Orthorhombic Ta7W5 from first principles

The starting structure is a calculated one from the Alexandria database (agm005538570).

Method
Structure relaxed by r2SCAN in the program VASP. Relaxed separately: PBEsol (Quantum ESPRESSO) and the machine-learned potential PET-OMat-S.

Computing times, on virtual CPUs of a shared Intel Xeon server
Method | k-points | One run
r2SCAN (VASP) | 5×5×9 | not given
r2SCAN (GPAW) | 5×5×9 | 12 min on 8 CPUs
PBEsol (Quantum ESPRESSO) | 5×5×9 | not given
PET-OMat-S | n/a | under 1 s on 1 CPU
One run is the wall time to compute the 12-atom cell from scratch, at fixed geometry with those k-points, plus any analysis of its bands, orbitals and charges, which differs between methods.

The density of states is a broadened average over interpolated bands, and can be 20% or more from the value at the Fermi level itself.

Properties
Property | r2SCAN | PBEsol | PET-OMat-S
Formation energy (eV/atom) | −0.062 | −0.067 | −0.061
Volume per atom (Å³) | 17.08 | 16.68 | 17.28
Bulk modulus (GPa) | n/a | n/a | 222
Density of states within 0.4 eV of E_F (states/eV per atom) | 0.82 | 0.82 | n/a

It has no band gap in r2SCAN, and the states at the Fermi level are mainly Ta d and W d.

Stability
At 0 K, PET-OMat-S finds no imaginary vibration in a supercell of 48 atoms.

Structure
The crystal is orthorhombic, Cmmm (No. 65), with a = 6.486 Å, b = 19.585 Å, c = 3.228 Å. Its sites are Ta 2a (0, 0, 0), 4i (0, 0.1692, 0), 8q (0.258, 0.0838, 1/2); W 2b (0, 1/2, 0), 4f (1/4, 1/4, 1/2), 4i (0, 0.3299, 0).